Relaxed structures: K2Sn2O3

In K2Sn2O3, a fraction x of the K atoms was replaced by Rb. Every composition used one cell of 7 atoms with 2 of these sites, and the atoms and the lattice relaxed.

RbKSn2O3 (R-3m), relaxed in PBEsol (VASP):
{"group": "R-3m", "cell": {"a": 6.095, "c": 14.365}, "sites": [["K", "3a", 0, 0, 0], ["O", "9d", 0, 0.5, 0.5], ["Rb", "3b", 0, 0, 0.5], ["Sn", "6c", 0, 0, 0.2404]]}
